Relaxed structures: HgO

The crystal structure of HgO was changed from Pnma to Imm2, zinc blende or P3221. The composition was held, and the atoms and the lattice relaxed within each structure's symmetry.

HgO (Imm2), unstable to distortion according to a learned potential, relaxed in PBE+D3(BJ) (VASP) (doubtful):
{"group": "Imm2", "cell": {"a": 3.766, "b": 4.043, "c": 4.595}, "sites": [["Hg", "2a", 0, 0, 0.0794], ["O", "2b", 0, 0.5, 0.2506]]}

HgO (F-43m), unstable to distortion according to a learned potential, relaxed in PBE+D3(BJ) (VASP) (doubtful):
{"group": "F-43m", "cell": {"a": 5.268}, "sites": [["Hg", "4a", 0, 0, 0], ["O", "4d", 0.25, 0.25, 0.75]]}
